Crystal record: TaW7 (I4/mmm)

This crystal was built from TaNb7 (I4/mmm) by replacing Nb by W.

Structure relaxed by PBEsol in our DFT code. Relaxed separately: the hybrid HSE06 (our DFT code), the hybrid HISS+SOC (our DFT code) and the machine-learned potential PET-MAD-S 1.6.

Computing times, on virtual CPUs of a shared Intel Xeon server
Method | k-points | One run
PBEsol (our DFT code) | 8×8×8 | 58 s on 1 CPU
OFR2 (VASP) | 8×8×8 | not given
r2SCAN (our DFT code) | 8×8×8 | 51 s on 1 CPU
HISS+SOC (our DFT code) | 7×7×7 | 4 min on 16 CPUs
HSE06 (our DFT code) | 7×7×7 | 56 s on 8 CPUs
RPA@r2SCAN (VASP) | n/a | not given
PET-MAD-S 1.6 | n/a | under 1 s on 1 CPU
One run is the wall time to compute the 8-atom cell from scratch, at fixed geometry with those k-points, plus any analysis of its bands, orbitals and charges, which differs between methods. The RPA's time for a cell covers about twenty starts of its program, on the primitive cell and several k-meshes, which count as one run.

HSE06 tends to make a metal's bands too wide and its moments too large, so a GGA is often nearer to measurement. HISS+SOC tends to make a metal's bands too wide and its moments too large, so a GGA is often nearer to measurement. HISS is a doubly range-separated hybrid on PBE, with exact exchange only at middle range. The density of states is a broadened average over interpolated bands, and can be 20% or more from the value at the Fermi level itself.

Property | PBEsol | HSE06 | HISS+SOC | PET-MAD-S 1.6
Formation energy (eV/atom) | −0.056 | −0.057 | n/a | −0.037
Volume per atom (Å³) | 15.88 | 16.04 | 16.03 | 16.16
Bulk modulus (GPa) | 310 | 315 | n/a | 221
Density of states at E_F (states/eV per atom) | 0.38 | 0.26 | 0.20 | n/a
Shear modulus (GPa) | 146 | 157 | n/a | 118
Debye temperature from elasticity (K) | 365 | 378 | n/a | 328
Highest phonon at Γ (cm⁻¹) | 212 | 216 | n/a | 191

It has no band gap in PBEsol, and the states at the Fermi level are mainly W d. It has none in HISS+SOC or HSE06 either.

At 0 K, PBEsol finds no imaginary vibration at the zone centre. The RPA's numerical error is about 5 meV per atom in a crystal with a clear gap and 15 in one without, or at times three times that, so it doesn't resolve smaller differences. In RPA@r2SCAN (VASP), at the PBEsol geometry and so with some strain energy, this crystal's formation energy from the elements is −0.055 eV/atom.

The crystal is tetragonal (I4/mmm). Its primitive cell in JSON:
{"lattice_angstrom": [[0.0, -4.4748, 0.0], [-4.4748, 0.0, 0.0], [2.2374, -2.2374, -6.3442]], "species": ["W", "W", "W", "W", "W", "W", "W", "Ta"], "fractional": [[0.5, 0.5, 0.0], [0.2495, 0.7505, 0.5011], [0.7505, 0.2495, 0.4989], [0.626, 0.874, 0.748], [0.374, 0.126, 0.252], [0.126, 0.374, 0.748], [0.874, 0.626, 0.252], [0.0, 0.0, 0.0]]}